Relaxed structures from a DFT study of interstitial Mg in Te (P3121)

They can include metastable forms and reference structures, such as a clean host or a free molecule. Learned potentials proposed many of the starting structures, and made any amorphous part.

A periodic cell (MgTe117), relaxed in r2SCAN+rVV10:
118
Lattice="11.1806 11.6192 5.9455 -11.1806 11.6192 -5.9455 -6.7084 11.6192 11.8911" pbc="T T T"
Te -9.948 11.574 -4.002
Te -5.072 8.886 -1.967
Te -9.598 16.539 -1.973
Te -5.036 16.517 -1.957
Te -7.491 12.672 -1.901
Te -5.078 6.705 -0.03
Te -0.591 6.703 0.001
Te -7.395 10.562 0.035
Te -2.721 10.636 0.035
Te -5.057 14.442 0
Te -0.488 14.364 0.044
Te -9.65 14.472 0.019
Te -7.314 18.308 -0.019
Te -2.842 18.301 -0.004
Te -11.792 18.379 0.048
Te -0.644 22.174 -0.002
Te -3.304 7.771 1.944
Te 3.408 19.392 1.943
Te -1.041 3.871 1.987
Te 3.379 3.868 2.015
Te 1.207 7.754 1.989
Te -5.581 11.609 1.977
Te -0.976 11.632 2.041
Te 3.476 11.628 1.998
Te -12.258 15.508 2.006
Te -7.806 15.481 1.973
Te -3.258 15.46 1.978
Te -14.581 19.31 1.954
Te -5.496 19.321 1.953
Te -1.048 19.34 1.983
Te -10.008 19.413 2.015
Te -3.257 23.225 1.964
Te 1.283 15.544 2.065
Te -5.125 8.768 3.917
Te 3.908 8.751 3.936
Te -2.849 12.657 3.949
Te -5.067 16.509 3.94
Te -7.257 20.367 3.929
Te 1.619 20.404 3.922
Te -5.042 24.276 3.948
Te -0.596 24.254 3.926
Te -2.838 4.929 3.954
Te -0.584 8.794 3.967
Te -7.36 12.651 3.959
Te 1.675 12.686 3.952
Te 6.12 12.674 3.953
Te -0.602 16.52 3.961
Te -9.554 16.553 3.958
Te 3.948 16.592 3.987
Te -11.901 20.435 3.973
Te -2.843 20.39 3.952
Mg -11.906 23.373 5.796
Te -2.901 10.525 5.878
Te 1.651 10.575 5.911
Te 6.11 10.584 5.93
Te -5.076 14.447 5.939
Te -0.603 14.43 5.932
Te -7.287 18.326 5.944
Te -2.867 18.306 5.932
Te 1.609 18.313 5.904
Te -14.268 21.946 5.855
Te -0.604 22.195 5.924
Te -2.844 26.103 5.94
Te -9.544 14.477 5.951
Te 3.897 14.481 5.956
Te 8.351 14.467 5.953
Te -11.779 18.385 5.975
Te -5.007 22.22 5.953
Te -9.285 22.285 6.027
Te -7.275 26.103 5.962
Te -1.108 11.522 7.836
Te -5.586 11.555 7.888
Te 3.466 11.587 7.855
Te -7.747 15.502 7.934
Te -3.283 15.479 7.911
Te 1.172 15.466 7.912
Te 5.667 15.477 7.946
Te -5.49 19.34 7.926
Te -1.054 19.317 7.9
Te 3.403 19.328 7.891
Te -3.171 23.228 7.914
Te 1.163 23.249 7.923
Te -5.463 27.116 7.916
Te -10 19.444 7.951
Te -9.849 27.181 8.018
Te -7.403 23.347 8.086
Te -11.943 23.453 8.592
Te -2.892 12.498 9.844
Te -0.636 16.548 9.832
Te -5.323 31.819 9.825
Te -7.323 12.629 9.892
Te 1.742 12.666 9.886
Te -5.07 16.51 9.895
Te 3.843 16.529 9.895
Te -9.521 16.561 9.924
Te -7.252 20.396 9.912
Te -2.821 20.369 9.896
Te 1.611 20.378 9.861
Te -4.914 24.294 9.93
Te -0.612 24.287 9.915
Te -7.297 28.074 9.921
Te -2.866 28.159 9.937
Te -9.108 24.423 10.045
Te 1.598 18.317 11.843
Te 6.056 18.28 11.826
Te -5.071 14.439 11.89
Te -2.84 18.305 11.881
Te -5.013 22.198 11.922
Te -0.605 22.191 11.886
Te 3.802 22.172 11.866
Te -2.811 26.098 11.937
Te -5.168 29.836 11.881
Te -0.586 14.651 11.998
Te -1.011 19.323 13.839
Te 3.445 19.288 13.855
Te 1.181 23.226 13.866
Te -0.999 27.152 13.916
Te 1.618 20.348 15.821

A periodic cell (MgTe54), relaxed in r2SCAN+rVV10:
55
Lattice="-13.4167 0 0 -6.7084 -11.6192 0 -6.7084 3.8731 11.8911" pbc="T T T"
Te -18.437 -8.75 0
Te -9.492 -8.802 0.007
Te -13.974 -1.058 0.032
Te -5.014 -1.024 0.002
Te -12.253 -7.689 1.934
Te -16.602 -7.478 1.909
Te -10.095 -3.981 1.945
Te -14.449 -3.766 1.935
Te -5.43 -3.811 1.897
Te -7.761 0.209 1.865
Te -7.7 -7.697 1.979
Te -12.128 0.111 1.98
Te -3.213 0.097 1.981
Mg -9.535 -1.442 3.596
Te -16.228 -10.265 3.859
Te -13.971 -6.66 3.922
Te -9.475 -6.71 3.947
Te -18.385 -6.579 3.871
Te -16.171 -2.719 3.894
Te -13.909 1.11 3.934
Te -4.991 1.139 3.923
Te -11.837 -3.024 3.997
Te -7.05 -2.853 4.013
Te -22.913 -8.811 5.945
Te -18.414 -8.741 5.92
Te -16.217 -4.88 5.916
Te -14.136 -8.976 5.951
Te -11.925 -5.324 6.05
Te -20.664 -5.001 6.012
Te -13.939 -1.003 5.951
Te -18.374 -0.949 5.971
Te -9.588 -1.348 6.434
Te -12.282 -7.82 7.93
Te -21.141 -7.67 7.922
Te -16.64 -7.668 7.907
Te -18.848 -3.825 7.913
Te -14.442 -3.83 7.916
Te -7.727 0.137 7.918
Te -10.057 -4.127 7.987
Te -16.617 0.1 7.955
Te -12.189 0.097 7.967
Te -22.991 -6.562 9.8
Te -20.629 -2.717 9.803
Te -13.962 -6.675 9.914
Te -18.4 -6.63 9.858
Te -16.184 -2.763 9.863
Te -11.744 -2.825 9.88
Te -18.425 1.157 9.865
Te -13.973 1.168 9.896
Te -9.507 1.195 9.896
Te -20.75 -4.874 11.822
Te -18.586 -1.128 11.811
Te -13.981 -1.027 11.872
Te -9.563 -0.999 11.877
Te -16.275 2.833 11.876

A periodic cell (MgTe117), relaxed in r2SCAN+rVV10:
118
Lattice="11.1806 11.6192 5.9455 -11.1806 11.6192 -5.9455 -6.7084 11.6192 11.8911" pbc="T T T"
Te -9.959 11.672 -3.977
Te -5.073 8.683 -1.966
Te -7.3 12.71 -2.033
Te -9.518 16.537 -2.005
Te -5.054 16.522 -2.015
Te -7.284 10.601 -0.06
Te -11.833 18.305 -0.062
Te -5.106 6.649 0.041
Te -0.633 6.691 -0.006
Te -2.839 10.583 0.001
Te -5.093 14.439 -0.013
Te -9.543 14.469 0.007
Te -0.606 14.462 -0.018
Te -7.315 18.299 -0.026
Te -2.849 18.302 0.013
Te -0.568 22.187 0.02
Te 1.157 7.749 1.948
Te 1.167 15.531 1.947
Te -14.537 19.332 1.944
Te -5.481 19.262 1.922
Te -1.039 3.862 1.989
Te 3.458 3.863 1.971
Te -3.31 7.727 1.986
Te -5.52 11.621 1.957
Te -1.069 11.62 1.982
Te 3.418 11.603 1.958
Te -3.294 15.446 1.976
Te -12.241 15.48 1.983
Te -7.751 15.468 1.986
Te -10.046 19.228 1.967
Te 3.403 19.348 1.956
Te -1.047 19.378 1.976
Te -3.279 23.13 2.011
Mg -9.57 21.825 3.796
Te -5.091 8.792 3.95
Te -0.637 8.794 3.925
Te 3.868 8.785 3.944
Te -7.294 12.647 3.948
Te 1.623 12.737 3.891
Te 3.864 16.541 3.938
Te -0.629 16.625 3.906
Te 1.652 20.485 3.899
Te -0.571 24.308 3.939
Te -2.839 4.894 3.955
Te -2.826 12.647 3.993
Te 6.109 12.608 3.991
Te -9.536 16.449 3.997
Te -5.051 16.482 3.968
Te -11.845 20.156 4.04
Te -2.837 20.402 3.957
Te -5.076 24.219 3.97
Te -7.153 20.217 4.075
Te 1.608 10.658 5.848
Te 3.865 14.498 5.921
Te -0.584 14.581 5.907
Te 1.6 18.384 5.912
Te -13.944 22.189 5.937
Te -0.572 22.217 5.932
Te -7.367 26.044 5.892
Te 6.133 10.492 5.987
Te -7.299 10.571 5.952
Te -2.795 10.563 5.972
Te 8.369 14.318 6.042
Te -9.54 14.355 5.972
Te -5.061 14.417 5.981
Te -7.304 18.122 6.049
Te -2.822 18.328 5.954
Te -5.053 22.186 5.988
Te -2.833 26.049 5.953
Te -11.822 17.977 6.116
Te -9.549 21.829 6.581
Te 1.153 15.814 7.805
Te -5.516 11.617 7.929
Te -0.971 11.69 7.915
Te 3.355 11.681 7.852
Te -3.273 15.485 7.937
Te 5.653 15.468 7.923
Te -1.064 19.447 7.916
Te 3.404 19.41 7.908
Te -12.163 23.231 7.918
Te -3.253 23.241 7.931
Te 1.219 23.25 7.91
Te -9.973 27.107 7.877
Te -5.568 27.097 7.882
Te -7.801 15.433 7.969
Te -5.544 19.31 7.956
Te -7.694 23.328 8.003
Te -10.055 18.898 8.085
Te 1.567 12.967 9.751
Te -0.613 16.674 9.843
Te -7.314 12.648 9.929
Te -2.781 12.65 9.903
Te -5.062 16.509 9.918
Te 3.861 16.581 9.877
Te -7.329 20.387 9.902
Te -2.856 20.449 9.9
Te 1.636 20.448 9.887
Te -9.54 24.327 9.939
Te -5.043 24.32 9.896
Te -0.57 24.269 9.901
Te -2.857 28.123 9.897
Te -7.328 28.157 9.869
Te -5.09 32.041 9.88
Te -9.649 16.431 9.962
Te -0.555 14.48 11.805
Te -5.055 14.432 11.903
Te -2.838 18.339 11.889
Te 1.62 18.337 11.879
Te 6.045 18.299 11.862
Te -5.079 22.213 11.873
Te -0.592 22.181 11.897
Te -2.873 26.008 11.875
Te -5.093 29.958 11.866
Te -1.051 19.362 13.862
Te 3.397 19.355 13.871
Te 1.19 23.188 13.897
Te -1.08 26.957 13.888
Te 1.62 20.404 15.863

A periodic cell (MgTe54), relaxed in r2SCAN+rVV10:
55
Lattice="-13.4167 0 0 -6.7084 -11.6192 0 -6.7084 3.8731 11.8911" pbc="T T T"
Te -9.578 -8.956 0.032
Te -18.471 -8.842 0.007
Te -7.323 -5.069 0.047
Te -5.103 -1.204 0.023
Te -14.01 -1.122 0.009
Te -12.245 -7.617 1.913
Te -14.463 -3.907 1.938
Te -9.95 -3.827 1.944
Te -3.251 0.219 1.886
Te -16.689 -7.766 1.979
Te -7.688 -7.701 1.971
Te -5.463 -3.869 1.994
Te -12.235 0.028 1.969
Te -7.77 0.05 1.953
Te -16.257 -2.565 3.615
Te -11.728 -10.218 3.721
Te -14.047 -6.601 3.913
Te -9.453 -6.569 3.876
Te -11.727 -2.81 3.897
Te -7.228 -2.77 3.908
Te -9.526 1.058 3.934
Te -13.976 1.161 3.87
Te -18.409 -6.726 3.966
Te -5.109 -0.722 5.843
Te -13.977 -8.787 5.911
Te -9.475 -8.674 5.892
Te -16.436 -5.469 5.91
Te -11.752 -4.925 5.924
Te -7.289 -4.906 5.903
Te -14.082 -1.17 5.864
Te -9.53 -1.105 5.944
Te -18.58 -9.107 6.029
Mg -16.611 -2.691 6.506
Te -21.118 -7.697 7.91
Te -12.213 -7.707 7.908
Te -14.489 -4.027 7.926
Te -9.965 -3.845 7.915
Te -12.307 -0.122 7.943
Te -7.78 -0.005 7.931
Te -16.702 0.175 7.933
Te -16.748 -8.036 7.983
Te -18.946 -3.948 7.956
Te -22.889 -6.633 9.846
Te -9.576 1.031 9.846
Te -18.426 -6.846 9.923
Te -13.975 -6.736 9.883
Te -16.141 -2.892 9.907
Te -11.731 -2.794 9.859
Te -20.706 -2.747 9.867
Te -13.977 1.004 9.916
Te -18.469 1.113 9.897
Te -20.743 -4.953 11.829
Te -22.971 -1.174 11.865
Te -18.461 -1.1 11.886
Te -16.242 2.788 11.887

A periodic cell (MgTe117), relaxed in r2SCAN+rVV10:
118
Lattice="11.1806 11.6192 5.9455 -11.1806 11.6192 -5.9455 -6.7084 11.6192 11.8911" pbc="T T T"
Te -10.069 11.742 -3.979
Te -5.086 8.787 -1.993
Te -7.34 12.657 -1.99
Te -9.537 16.523 -1.972
Te -5.063 16.56 -1.994
Te -0.7 22.549 -0.122
Te -5.093 6.697 0.002
Te -0.593 6.706 0.013
Te -2.874 10.503 0.001
Te -7.312 10.575 -0.006
Te -9.526 14.433 0.02
Te -5.068 14.471 -0.013
Te -11.761 18.214 0.039
Te -7.281 18.339 -0.006
Te -2.795 18.345 -0.049
Te -0.623 14.229 0.081
Te -5.503 19.459 1.939
Te -1.054 3.884 1.983
Te 3.434 3.888 1.98
Te -3.293 7.705 1.993
Te 1.193 7.702 2.011
Te -1.094 11.494 2.007
Te -5.538 11.625 1.96
Te 3.375 11.556 2.006
Te -12.251 15.468 2.012
Te -7.734 15.519 1.961
Te -3.269 15.475 1.952
Te -14.421 19.249 1.97
Te -0.974 19.244 1.955
Te 3.296 19.248 1.991
Te -9.974 19.275 1.996
Te -3.33 23.275 1.992
Te 1.153 15.125 2.094
Te -16.212 20.798 3.445
Te -7.323 12.757 3.894
Te -9.542 16.568 3.934
Te -5.015 16.657 3.853
Te -7.286 20.474 3.904
Te -2.77 20.47 3.893
Te -2.836 4.887 3.975
Te -0.601 8.717 3.999
Te -5.065 8.751 3.979
Te 3.86 8.809 3.959
Te -2.864 12.591 3.981
Te 1.562 12.588 3.998
Te 6.098 12.674 3.955
Te -0.577 16.376 3.997
Te 3.848 16.447 3.983
Te -11.764 20.34 3.956
Te 1.605 20.298 4.041
Te -5.101 24.301 3.981
Te -0.65 24.295 4.022
Te -13.962 22.289 5.839
Te 6.09 10.598 5.944
Te -7.31 10.72 5.903
Te -9.557 14.498 5.923
Te 8.326 14.532 5.936
Te -5.136 14.578 5.888
Te -7.289 18.377 5.907
Te -2.8 18.378 5.876
Te -5.068 22.186 5.944
Te -2.848 10.541 5.984
Te 1.64 10.483 6.014
Te -0.629 14.347 6.002
Te 3.864 14.398 5.982
Te 1.631 18.24 6.024
Te -11.81 18.28 5.954
Te -9.544 22.164 5.959
Te -0.609 22.175 5.979
Te -2.84 26.036 5.977
Te -7.312 26.054 5.975
Te -5.612 12.082 7.762
Te -1.056 11.602 7.937
Te 3.403 11.634 7.942
Te 5.625 15.493 7.95
Te -3.305 15.559 7.894
Te -7.819 15.698 7.881
Te -10.018 19.354 7.92
Te -5.507 19.394 7.898
Te -1.042 19.37 7.915
Te -12.247 23.246 7.938
Te -7.762 23.209 7.932
Te -3.302 23.214 7.945
Te 1.173 23.222 7.947
Te -9.987 27.108 7.939
Te 1.164 15.443 7.964
Te 3.419 19.34 7.969
Te -5.509 27.057 7.968
Te -7.373 13.111 9.678
Te -2.828 12.805 9.84
Te 1.623 12.649 9.929
Te -0.611 16.541 9.913
Te 3.838 16.53 9.939
Te -5.055 16.65 9.881
Te -9.62 16.658 9.917
Te -7.297 20.403 9.899
Te -2.825 20.421 9.895
Te -9.56 24.236 9.907
Te -5.091 24.231 9.935
Te -0.6 24.285 9.923
Te -2.896 28.126 9.946
Te 1.663 20.399 9.958
Te -7.252 28.079 9.992
Te -0.596 14.461 11.899
Te -5.055 14.557 11.859
Te -2.812 18.346 11.899
Te 1.675 18.32 11.939
Te 6.115 18.269 11.897
Te -5.087 22.119 11.924
Te -0.611 22.178 11.915
Te -2.835 25.974 11.913
Te -5.182 29.492 11.966
Mg -5.381 32.247 12.177
Te -1.035 19.392 13.874
Te 3.52 19.419 13.883
Te 1.163 23.268 13.857
Te -1.085 27.085 13.871
Te 1.701 20.443 15.832

A periodic cell (MgTe117), relaxed in r2SCAN+rVV10:
118
Lattice="11.1806 11.6192 5.9455 -11.1806 11.6192 -5.9455 -6.7084 11.6192 11.8911" pbc="T T T"
Te -10.06 11.747 -3.971
Te -5.093 8.777 -1.987
Te -7.339 12.631 -1.982
Te -9.53 16.508 -1.971
Te -5.065 16.542 -1.979
Te -0.691 22.55 -0.118
Te -5.09 6.717 0.002
Te -0.596 6.72 0.009
Te -2.877 10.516 -0.001
Te -7.319 10.576 0.002
Te -9.519 14.445 0.016
Te -5.06 14.477 -0.007
Te -11.747 18.224 0.022
Te -7.278 18.358 -0.004
Te -2.789 18.363 -0.041
Te -0.614 14.25 0.078
Te -5.498 19.448 1.95
Te -1.058 3.887 1.983
Te 3.442 3.888 1.982
Te -3.294 7.719 1.996
Te 1.19 7.716 2.008
Te -1.1 11.511 2.014
Te -5.535 11.621 1.964
Te 3.381 11.565 2.007
Te -12.25 15.47 2.015
Te -7.73 15.521 1.969
Te -3.26 15.488 1.963
Te -14.401 19.229 1.957
Te -9.972 19.285 1.989
Te -0.963 19.261 1.956
Te 3.298 19.256 1.979
Te -3.335 23.282 1.996
Te 1.158 15.138 2.092
Te -16.197 20.799 3.393
Te -7.32 12.735 3.9
Te -9.539 16.552 3.939
Te -5.024 16.645 3.865
Te -11.769 20.328 3.941
Te -2.768 20.443 3.908
Te -7.286 20.458 3.914
Te -2.837 4.882 3.976
Te -5.064 8.736 3.992
Te -0.604 8.709 3.999
Te 3.861 8.805 3.965
Te -2.875 12.59 3.992
Te 1.565 12.592 3.987
Te 6.083 12.663 3.961
Te -0.576 16.367 3.998
Te 3.841 16.445 3.991
Te 1.61 20.292 4.043
Te -5.103 24.291 3.98
Te -0.651 24.294 4.024
Te -13.963 22.292 5.825
Te 6.091 10.606 5.946
Te -7.307 10.729 5.913
Te -9.561 14.5 5.924
Te 8.319 14.538 5.936
Te -5.139 14.565 5.892
Te -11.811 18.299 5.946
Te -7.292 18.38 5.905
Te -2.81 18.378 5.876
Te -9.549 22.18 5.944
Te -5.064 22.206 5.936
Te -2.86 10.549 5.984
Te 1.627 10.505 5.993
Te -0.631 14.356 5.995
Te 3.858 14.409 5.969
Te 1.632 18.253 6.013
Te -0.61 22.2 5.968
Te -7.314 26.059 5.974
Te -2.844 26.056 5.97
Te -5.613 12.084 7.776
Te -1.063 11.598 7.93
Te 3.4 11.617 7.931
Te -3.312 15.544 7.898
Te 5.623 15.487 7.942
Te -7.827 15.674 7.892
Te -10.029 19.36 7.925
Te -5.518 19.394 7.901
Te -1.054 19.369 7.918
Te -12.256 23.236 7.938
Te -7.772 23.211 7.926
Te -3.298 23.229 7.938
Te 1.174 23.232 7.947
Te -9.989 27.11 7.943
Te 1.167 15.444 7.955
Te 3.421 19.336 7.971
Te -5.509 27.062 7.969
Te -7.381 13.082 9.697
Te -2.831 12.782 9.847
Te 1.627 12.631 9.925
Te -0.611 16.515 9.908
Te 3.839 16.5 9.938
Te -9.619 16.633 9.927
Te -5.059 16.625 9.887
Te -7.309 20.393 9.9
Te -2.827 20.409 9.904
Te -9.565 24.222 9.911
Te -5.082 24.228 9.934
Te -0.603 24.275 9.933
Te -2.897 28.124 9.949
Te 1.669 20.382 9.969
Te -7.25 28.059 10.008
Te -0.587 14.469 11.896
Te -5.05 14.561 11.857
Te 1.678 18.326 11.948
Te 6.119 18.269 11.888
Te -2.811 18.353 11.901
Te -5.083 22.144 11.914
Te -0.605 22.191 11.912
Te -2.838 26.001 11.911
Te -5.18 29.513 11.952
Mg -5.349 32.261 12.122
Te -1.034 19.386 13.878
Te 3.523 19.417 13.89
Te 1.16 23.279 13.865
Te -1.088 27.086 13.879
Te 1.704 20.432 15.841

A periodic cell (MgTe117, charge +1, atomic moments summing to 0.6 μB), relaxed in r2SCAN+rVV10:
118
Lattice="11.1806 11.6192 5.9455 -11.1806 11.6192 -5.9455 -6.7084 11.6192 11.8911" pbc="T T T"
Te -10.054 11.69 -3.949
Te -7.335 12.722 -1.951
Te -9.531 16.543 -1.996
Te -5.043 16.532 -1.991
Te -5.07 8.727 -1.942
Te -5.071 6.668 0.046
Te -0.606 6.703 -0.001
Te -7.313 10.592 -0.002
Te -2.834 10.571 0.026
Te -9.537 14.456 0.005
Te -5.058 14.46 0.011
Te -0.578 14.476 0.008
Te -11.744 18.286 -0.022
Te -7.301 18.32 -0.004
Te -2.819 18.324 0.005
Te -0.604 22.229 0.002
Te -9.87 19.251 1.916
Te -1.066 3.878 1.994
Te 3.447 3.887 1.982
Te -3.269 7.726 1.995
Te 1.196 7.742 1.969
Te -5.522 11.619 1.98
Te -1.057 11.616 1.993
Te 3.416 11.605 1.994
Te -12.219 15.473 1.995
Te -7.729 15.465 1.98
Te -3.261 15.487 1.988
Te 1.208 15.521 1.967
Te -14.491 19.332 1.965
Te -5.517 19.347 1.99
Te -1.048 19.407 1.959
Te 3.425 19.378 1.984
Te -3.297 23.2 1.995
Te -0.589 16.65 3.899
Te -11.735 20.005 3.932
Te -2.844 20.445 3.941
Te 1.64 20.465 3.93
Te -2.848 4.917 3.976
Te -5.073 8.792 3.958
Te -0.599 8.761 3.953
Te 3.872 8.792 3.956
Te -2.861 12.643 3.962
Te 6.117 12.623 3.985
Te -7.312 12.662 3.959
Te 1.629 12.685 3.96
Te -9.509 16.463 3.974
Te -5.063 16.541 3.957
Te 3.847 16.546 3.985
Te -7.304 20.385 3.973
Te -5.078 24.275 3.968
Te -0.642 24.318 3.975
Mg -11.485 22.751 4.586
Te -2.929 10.516 5.903
Te 1.616 10.603 5.935
Te -0.593 14.605 5.883
Te -2.833 18.361 5.928
Te 1.619 18.361 5.933
Te 6.12 10.525 5.971
Te -9.533 14.395 5.969
Te 8.346 14.403 5.994
Te -5.098 14.456 5.951
Te 3.875 14.456 5.957
Te -7.286 18.275 5.951
Te -5.069 22.21 5.962
Te -0.601 22.213 5.952
Te -13.985 22.324 5.966
Te -7.291 26.097 5.96
Te -2.834 26.071 5.964
Te -11.762 18.023 6.115
Te -9.347 21.889 6.236
Te -1.162 11.767 7.805
Te 1.177 15.681 7.847
Te -5.578 11.632 7.919
Te 3.435 11.597 7.889
Te -7.777 15.479 7.936
Te -3.31 15.53 7.916
Te 5.658 15.477 7.937
Te -5.525 19.359 7.918
Te -1.07 19.407 7.921
Te 3.408 19.383 7.923
Te -3.275 23.234 7.928
Te 1.192 23.244 7.925
Te -9.935 27.134 7.925
Te -5.508 27.128 7.936
Te -9.999 19.132 8.042
Te -12.221 23.287 8.019
Te -7.716 23.301 8.022
Te -2.908 12.875 9.847
Te 1.761 12.875 9.766
Te -7.344 12.695 9.91
Te -9.576 16.51 9.928
Te -5.095 16.579 9.909
Te 3.871 16.563 9.896
Te -0.596 16.652 9.863
Te -7.304 20.411 9.906
Te -2.851 20.437 9.912
Te 1.628 20.433 9.901
Te -5.057 24.306 9.914
Te -0.596 24.272 9.912
Te -2.823 28.112 9.931
Te -7.303 28.172 9.913
Te -5.055 32.044 9.898
Te -9.559 24.303 9.96
Te -5.072 14.503 11.9
Te -0.53 14.55 11.866
Te 6.083 18.314 11.888
Te -2.825 18.35 11.899
Te 1.645 18.35 11.897
Te -5.075 22.204 11.901
Te -0.599 22.191 11.903
Te 3.849 22.187 11.89
Te -2.852 26.02 11.905
Te -5.054 29.974 11.892
Te -1.037 19.369 13.88
Te 3.433 19.364 13.877
Te 1.187 23.211 13.888
Te -1.069 27.039 13.918
Te 1.649 20.405 15.856

A periodic cell (MgTe54, charge +2), relaxed in HSE06:
55
Lattice="-13.4167 0 0 -6.7084 -11.6192 0 -6.7084 3.8731 11.8911" pbc="T T T"
Te -9.563 -8.771 0.024
Te -11.77 -4.896 0.024
Te -7.287 -4.929 0.007
Te -5.033 -1.048 0.004
Mg -16.295 -10.008 0.78
Te -7.864 -7.726 2.019
Te -16.818 -7.478 2.046
Te -10.034 -3.87 2.011
Te -5.542 -3.889 1.995
Te -14.492 -3.809 1.984
Te -12.317 -0.008 1.998
Te -3.312 0.007 1.986
Te -12.232 -7.659 2.052
Te -7.683 -0.121 2.05
Te -16.224 -2.826 3.94
Te -14.013 1.036 3.946
Te -9.561 -6.75 3.985
Te -14.02 -6.681 3.955
Te -7.25 -2.952 3.986
Te -11.749 -2.865 3.97
Te -9.421 0.881 4.018
Te -5.031 1.001 3.95
Te -18.565 -6.673 4.056
Te -14.015 -8.766 5.938
Te -14.031 -1.04 5.934
Te -22.93 -8.834 5.955
Te -18.473 -8.791 5.965
Te -20.692 -4.956 6.001
Te -16.252 -4.873 5.964
Te -11.805 -4.919 5.961
Te -9.52 -1.144 5.991
Te -18.469 -1.043 5.963
Te -21.096 -7.827 7.882
Te -16.708 -7.731 7.919
Te -12.305 -7.734 7.915
Te -10.046 -3.893 7.924
Te -18.941 -3.833 7.941
Te -14.524 -3.835 7.932
Te -16.722 0 7.935
Te -12.255 -0.024 7.899
Te -7.757 -0.004 7.93
Te -22.929 -6.918 9.772
Te -20.685 -2.743 9.836
Te -11.747 -2.735 9.806
Te -18.424 -6.755 9.874
Te -13.99 -6.689 9.883
Te -16.24 -2.844 9.897
Te -18.444 1.016 9.893
Te -13.94 0.97 9.879
Te -9.478 1.073 9.857
Te -20.535 -4.79 11.843
Te -11.897 -4.705 11.872
Te -9.509 -0.93 11.864
Te -16.266 2.657 11.853
Te -7.324 2.863 11.876

A periodic cell (MgTe54, charge +1, net moment 1 μB), relaxed in HSE06:
55
Lattice="-13.4167 0 0 -6.7084 -11.6192 0 -6.7084 3.8731 11.8911" pbc="T T T"
Te -9.549 -8.762 0.013
Te -13.845 -8.654 0.013
Te -16.25 -4.922 0.019
Te -11.737 -4.89 0.023
Te -5.07 -1.033 0
Mg -16.452 -9.843 0.87
Te -12.398 -0.007 1.947
Te -7.748 -7.74 1.986
Te -9.997 -3.854 1.997
Te -5.556 -3.885 1.979
Te -14.493 -3.819 1.978
Te -7.716 -0.021 2.039
Te -3.33 0.011 1.976
Te -12.092 -7.637 2.089
Te -16.568 -7.415 2.251
Te -9.461 -6.74 3.949
Te -16.23 -2.855 3.927
Te -14.044 1.035 3.928
Te -18.548 -6.709 4.005
Te -13.798 -6.619 4.008
Te -11.723 -2.888 3.958
Te -7.25 -2.922 3.967
Te -9.459 0.932 4.025
Te -5.032 1.01 3.952
Te -18.511 -8.777 5.946
Te -13.982 -8.742 5.934
Te -16.262 -4.892 5.944
Te -11.749 -4.95 5.946
Te -14.034 -1.019 5.925
Te -22.916 -8.782 5.96
Te -20.713 -4.937 5.986
Te -9.526 -1.132 5.995
Te -18.468 -1.031 5.961
Te -21.093 -7.775 7.898
Te -16.732 -7.75 7.928
Te -14.522 -3.864 7.919
Te -9.993 -3.898 7.941
Te -18.951 -3.847 7.946
Te -16.716 0.016 7.929
Te -12.275 -0.002 7.896
Te -7.78 -0.014 7.934
Te -12.324 -7.751 7.957
Te -22.921 -6.791 9.787
Te -14.188 -6.827 9.824
Te -11.734 -2.845 9.842
Te -18.45 -6.74 9.881
Te -16.216 -2.859 9.891
Te -20.672 -2.788 9.876
Te -18.429 1.011 9.895
Te -13.956 0.98 9.872
Te -9.528 0.967 9.881
Te -12.071 -4.922 11.67
Te -7.422 2.767 11.834
Te -13.997 -1.054 11.889
Te -16.257 2.793 11.862

A periodic cell (MgTe54), relaxed in HSE06:
55
Lattice="-13.4167 0 0 -6.7084 -11.6192 0 -6.7084 3.8731 11.8911" pbc="T T T"
Te -11.649 -4.841 0.012
Te -16.284 -5.058 0.102
Mg -16.193 -9.259 0.836
Te -7.662 -7.858 1.905
Te -12.438 -0.062 1.892
Te -3.379 -0.031 1.941
Te -5.609 -3.897 1.989
Te -14.504 -3.845 1.976
Te -9.918 -3.782 1.982
Te -7.867 0.099 2.022
Te -11.813 -7.59 2.13
Te -16.432 -7.219 2.702
Te -9.33 -6.753 3.908
Te -16.251 -2.922 3.917
Te -11.666 -2.869 3.947
Te -14.111 0.906 3.885
Te -5.027 1.026 3.928
Te -18.821 -6.831 3.966
Te -13.487 -6.587 4.046
Te -7.276 -2.853 3.969
Te -9.577 1.01 4.05
Te -18.699 -8.877 5.929
Te -13.917 -8.728 5.909
Te -16.275 -4.991 5.884
Te -14.082 -1.091 5.917
Te -5.072 -0.986 5.94
Te -22.94 -8.743 5.957
Te -11.562 -4.905 5.968
Te -7.332 -4.823 6.026
Te -9.548 -1.088 5.988
Te -16.838 -7.875 7.854
Te -21.144 -7.704 7.926
Te -14.545 -3.969 7.875
Te -18.889 -3.812 7.924
Te -12.341 -0.05 7.916
Te -7.813 0.012 7.944
Te -16.713 0.06 7.906
Te -12.34 -7.76 7.979
Te -9.915 -3.813 8.029
Te -14.341 -6.974 9.781
Te -18.506 -6.821 9.83
Te -22.978 -6.664 9.818
Te -16.201 -2.917 9.84
Te -11.785 -2.971 9.915
Te -20.554 -2.72 9.871
Te -9.614 0.82 9.919
Te -14.021 0.975 9.869
Te -18.421 1.054 9.882
Te -12.019 -5.151 11.699
Te -16.272 -4.95 11.842
Te -7.516 2.661 11.803
Te -20.329 -4.703 11.857
Te -14.039 -1.067 11.884
Te -11.867 2.802 11.872
Te -16.306 2.922 11.862
